Computed properties of BeTiSi (P63/mmc)

This crystal was built from BeHfSi (P63/mmc) by replacing Hf by Ti.

The geometry is from PBEsol (VASP, 450 eV cutoff) under symmetry constraints. Values from the machine-learned potential PET-OMAD-S and LDA (GPAW) follow a separate relaxation.

Computing times, on virtual CPUs of a shared Intel Xeon server
Method | k-points | One run
PBEsol (VASP) | 11×11×5 | not given
LDA (GPAW) | 11×11×5 | 33 s on 2 CPUs
TPSS (VASP) | 11×11×5 | not given
PET-OMAD-S | n/a | under 1 s on 1 CPU
One run is the wall time to compute the 6-atom cell from scratch, at fixed geometry with those k-points, plus any analysis of its bands, orbitals and charges, which differs between methods.

The thermal expansion is from quasi-harmonic theory to first order, for the perfect crystal. Against 85 measured crystals, PBEsol's mean coefficient was typically 8% off in insulators and 12% in metals, mostly too low, and one time in ten a quarter off or more. The phonons were computed in supercells, with k-meshes of their own and a smearing of 0.3 eV. The learned potential's expansion is only a rough guide: typically 10% off PBEsol's, and at times a third or more. A metal's electrons add a small part, which the learned potential leaves out. The heat capacity is that of harmonic phonons and any free electrons at the static lattice, with the work of expansion. Against 97 measured crystals, PBEsol's heat capacity was typically 1.5% off, and one time in ten 5% or more.

The crystal is hexagonal (P63/mmc). Its primitive cell in fractional coordinates:
a, b, c = 3.66, 3.66, 6.403 Å; α, β, γ = 90°, 90°, 120°
Be 0.3333 0.6667 0.25
Be 0.6667 0.3333 0.75
Si 0.3333 0.6667 0.75
Si 0.6667 0.3333 0.25
Ti 0 0 0
Ti 0 0 0.5

At 0 K, PBEsol finds no imaginary vibration at the zone centre.

Formation energy (eV/atom): PBEsol gives −0.589, LDA gives −0.595
Volume per atom (Å³): PBEsol gives 12.38, PET-OMAD-S gives 12.28, LDA gives 12.09
Mean linear thermal expansion coefficient at 300 K (10⁻⁶/K): PBEsol gives 7.56, PET-OMAD-S gives 7.84
Heat capacity at constant pressure at 300 K (J/(K·mol of atoms)): PBEsol gives 19.4, PET-OMAD-S gives 19.1

It has no band gap in PBEsol, and the states at the Fermi level are mainly Ti d.